Relaxed structures: In2GaSb3

In In2GaSb3, one Sb atom in 15 (next to 2 Ga and 2 In) was replaced by As, Se or Te. All runs used one cell of 30 atoms, in which the atoms and the lattice relaxed.

As substituting for Sb (next to 2 Ga and 2 In) in In2GaSb3 (Cm), 1 in 15, relaxed in r2SCAN:
30
Lattice="6.7542 6.7849 3.1955 6.7542 -6.7849 3.1955 9.0056 0 -6.3912" pbc="T T T"
In 11.242 -2.209 -3.209
In 11.242 2.209 -3.209
Sb 11.275 -4.618 -1.721
Sb 15.723 -4.626 -1.696
Sb 11.275 4.618 -1.721
Sb 15.723 4.626 -1.696
Sb 2.202 0 -1.453
Sb 6.739 0 -1.467
Sb 15.812 0 -1.462
Sb 11.272 0 -1.447
Ga 18.139 0 -0.067
Ga 22.378 0 -0.057
In 9.04 -4.56 0.001
In 13.488 -4.528 0.018
Ga 4.479 0 0
Ga 9.002 0 0.012
Ga 13.551 0 0.021
In 13.488 4.528 0.018
In 9.04 4.56 0.001
Sb 4.499 -2.19 1.513
Sb 9.034 -2.166 1.535
Sb 4.499 2.19 1.513
Sb 9.034 2.166 1.535
Sb 13.499 -2.155 1.563
Sb 13.499 2.155 1.563
In 6.756 -2.231 3.194
In 6.756 2.231 3.194
In 11.256 -2.128 3.288
In 11.256 2.128 3.288
As 11.254 0 4.934

As substituting for Sb (next to 2 Ga and 2 In) in In2GaSb3 (Cm), 1 in 15, relaxed in PBEsol:
30
Lattice="6.7016 6.7659 3.1846 6.7016 -6.7659 3.1846 8.9368 0 -6.3721" pbc="T T T"
In 11.156 -2.202 -3.196
In 15.64 -2.225 -3.184
In 11.156 2.202 -3.196
In 15.64 2.225 -3.184
Sb 11.187 -4.602 -1.721
Sb 15.602 -4.611 -1.695
Sb 11.187 4.602 -1.721
Sb 15.602 4.611 -1.695
Sb 2.184 0 -1.452
Sb 6.687 0 -1.47
Sb 15.69 0 -1.464
Sb 11.186 0 -1.446
Ga 17.999 0 -0.068
Ga 22.205 0 -0.058
In 8.972 -4.546 0.007
In 13.384 -4.514 0.022
Ga 4.445 0 -0.001
Ga 8.931 0 0.01
Ga 13.448 0 0.021
In 8.972 4.546 0.007
In 13.384 4.514 0.022
Sb 4.464 -2.186 1.503
Sb 8.965 -2.162 1.526
Sb 4.464 2.186 1.503
Sb 8.965 2.162 1.526
Sb 13.393 -2.151 1.555
Sb 13.393 2.151 1.555
In 11.168 -2.122 3.282
In 11.168 2.122 3.282
As 11.166 0 4.912

Se substituting for Sb (next to 2 Ga and 2 In) in In2GaSb3 (Cm), 1 in 15, relaxed in r2SCAN:
30
Lattice="6.8349 6.7943 3.2248 6.8349 -6.7943 3.2248 9.0796 0 -6.3779" pbc="T T T"
In 11.333 -2.205 -3.193
In 11.333 2.205 -3.193
Sb 11.398 -4.604 -1.673
Sb 11.398 4.604 -1.673
Sb 15.876 -4.617 -1.637
Sb 15.876 4.617 -1.637
Sb 2.266 0 -1.456
Sb 6.815 0 -1.429
Sb 11.383 0 -1.42
Sb 15.946 0 -1.418
In 9.135 -4.563 0.026
Ga 4.539 0 0.009
Ga 9.102 0 0.018
Ga 13.668 0 0.046
Ga 18.214 0 0.045
In 9.135 4.563 0.026
In 13.623 -4.547 0.068
In 13.623 4.547 0.068
Sb 4.554 -2.181 1.559
Sb 9.122 -2.159 1.565
Sb 13.67 -2.153 1.607
Sb 4.554 2.181 1.559
Sb 9.122 2.159 1.565
Sb 13.67 2.153 1.607
In 6.836 -2.234 3.218
In 6.836 2.234 3.218
In 11.38 -2.211 3.263
In 11.38 2.211 3.263
Se 11.388 0 4.992
Ga 13.636 0 6.433

Se substituting for Sb (next to 2 Ga and 2 In) in In2GaSb3 (Cm), 1 in 15, relaxed in PBEsol:
30
Lattice="6.7956 6.7644 3.207 6.7956 -6.7644 3.207 9.0271 0 -6.342" pbc="T T T"
In 11.266 -2.191 -3.176
In 11.266 2.191 -3.176
Sb 11.334 -4.578 -1.667
Sb 11.334 4.578 -1.667
Sb 15.78 -4.593 -1.627
Sb 15.78 4.593 -1.627
Sb 2.246 0 -1.445
Sb 6.772 0 -1.425
Sb 11.321 0 -1.409
Sb 15.862 0 -1.412
In 9.087 -4.545 0.028
Ga 4.509 0 0.009
Ga 9.048 0 0.015
Ga 13.597 0 0.046
Ga 18.122 0 0.043
In 9.087 4.545 0.028
In 13.54 -4.523 0.073
Ga 22.571 0 0.055
In 13.54 4.523 0.073
Sb 4.528 -2.172 1.55
Sb 4.528 2.172 1.55
Sb 9.07 -2.152 1.553
Sb 13.594 -2.143 1.601
Sb 13.594 2.143 1.601
Sb 9.07 2.152 1.553
In 6.798 -2.224 3.2
In 11.313 -2.199 3.249
In 6.798 2.224 3.2
In 11.313 2.199 3.249
Se 11.324 0 4.963

Te substituting for Sb (next to 2 Ga and 2 In) in In2GaSb3 (Cm), 1 in 15, relaxed in r2SCAN:
30
Lattice="6.8597 6.8242 3.2329 6.8597 -6.8242 3.2329 9.1276 0 -6.426" pbc="T T T"
Ga 9.222 0 -6.374
In 11.402 -2.233 -3.208
In 11.402 2.233 -3.208
Sb 11.431 -4.62 -1.661
Sb 11.431 4.62 -1.661
Sb 15.975 -4.628 -1.649
Sb 15.975 4.628 -1.649
Sb 2.313 0 -1.474
Sb 11.422 0 -1.451
Sb 15.97 0 -1.452
Sb 6.854 0 -1.443
In 9.148 -4.575 0.018
In 13.699 -4.589 0.038
Ga 4.579 0 0.012
Ga 9.145 0 0
Ga 13.695 0 0.017
In 9.148 4.575 0.018
In 13.699 4.589 0.038
Ga 18.176 0 0.093
Sb 9.132 -2.172 1.546
Sb 9.132 2.172 1.546
Sb 4.572 -2.174 1.567
Sb 13.736 -2.175 1.558
Sb 4.572 2.174 1.567
Sb 13.736 2.175 1.558
In 11.43 -2.325 3.177
In 6.862 -2.247 3.232
In 6.862 2.247 3.232
In 11.43 2.325 3.177
Te 11.432 0 4.999

Te substituting for Sb (next to 2 Ga and 2 In) in In2GaSb3 (Cm), 1 in 15, relaxed in PBEsol:
30
Lattice="6.8156 6.7915 3.2018 6.8156 -6.7915 3.2018 9.0877 0 -6.4041" pbc="T T T"
Ga 9.175 0 -6.355
In 11.344 -2.219 -3.212
In 11.344 2.219 -3.212
Sb 11.369 -4.592 -1.674
Sb 15.88 -4.603 -1.668
Sb 11.369 4.592 -1.674
Sb 15.88 4.603 -1.668
Sb 2.297 0 -1.472
Sb 11.359 0 -1.463
Sb 15.883 0 -1.474
Sb 6.813 0 -1.448
In 9.104 -4.553 0.004
In 13.622 -4.564 0.018
Ga 4.552 0 0.003
Ga 9.095 0 -0.018
Ga 13.623 0 -0.008
In 9.104 4.553 0.004
In 13.622 4.564 0.018
Ga 18.083 0 0.057
Sb 9.076 -2.163 1.521
Sb 13.657 -2.165 1.528
Sb 9.076 2.163 1.521
Sb 13.657 2.165 1.528
Sb 4.541 -2.165 1.551
Sb 4.541 2.165 1.551
In 11.364 -2.31 3.143
In 11.364 2.31 3.143
In 6.821 -2.236 3.201
In 6.821 2.236 3.201
Te 11.355 0 4.949
